Computed properties of Ga3SeS (P2/m)

This crystal was derived from In3Se2 (R-3m) by replacing 50% of the Se by S in an ordered pattern, then replacing In by Ga.

Structure relaxed by r2SCAN in a DFT program. Relaxed separately: the hybrid HSE06 and PBEsol.

Computing times, on virtual CPUs of a shared AMD EPYC server
Method | k-points | One run
r2SCAN | 8×5×4 | 67 s on 1 CPU
PBEsol | 8×5×4 | 41 s on 1 CPU
r2SCAN+SOC | 8×5×4 | 85 s on 2 CPUs
HSE06 | 8×5×4 | 67 s on 6 CPUs
One run is the wall time to compute the 10-atom cell from scratch, at fixed geometry with those k-points, plus any analysis of its bands, orbitals and charges, which differs between methods.

The formation energy's elemental references include the S8 molecule. HSE06 tends to make a metal's bands too wide and its moments too large, so a GGA is often nearer to measurement. The density of states is a broadened average over interpolated bands, and can be 20% or more from the value at the Fermi level itself.

The crystal is monoclinic (P2/m). Its primitive cell in JSON:
{"lattice_angstrom": [[3.7445, 0.0, 0.0], [0.0, -6.5562, 0.0127], [0.0, 2.2029, -8.2474]], "species": ["Se", "Se", "S", "S", "Ga", "Ga", "Ga", "Ga", "Ga", "Ga"], "fractional": [[0.5, 0.0929, 0.7823], [0.5, 0.9071, 0.2177], [0.0, 0.5959, 0.7798], [0.0, 0.4041, 0.2202], [0.0, 0.0, 0.0], [0.5, 0.5, 0.0], [0.0, 0.7825, 0.3916], [0.5, 0.3079, 0.3852], [0.0, 0.2175, 0.6084], [0.5, 0.6921, 0.6148]]}

Formation energy (eV/atom): r2SCAN gives −0.341, HSE06 gives −0.333, PBEsol gives −0.348
Volume per atom (Å³): r2SCAN gives 20.24, HSE06 gives 20.71, PBEsol gives 19.50
Bulk modulus (GPa): PBEsol gives 49
Density of states at E_F (states/eV per atom): r2SCAN gives 0.25, HSE06 gives 0.18, PBEsol gives 0.27

It has no band gap in r2SCAN, and the states at the Fermi level are mainly Ga s, Ga p and Se p. It has none in HSE06 either. The machine-learned potential SevenNet-0 disagrees on the volume per atom, giving 22.22 Å³.

At 0 K, r2SCAN finds no imaginary vibration at the zone centre, though the machine-learned potential SevenNet-0 finds it unstable against strain.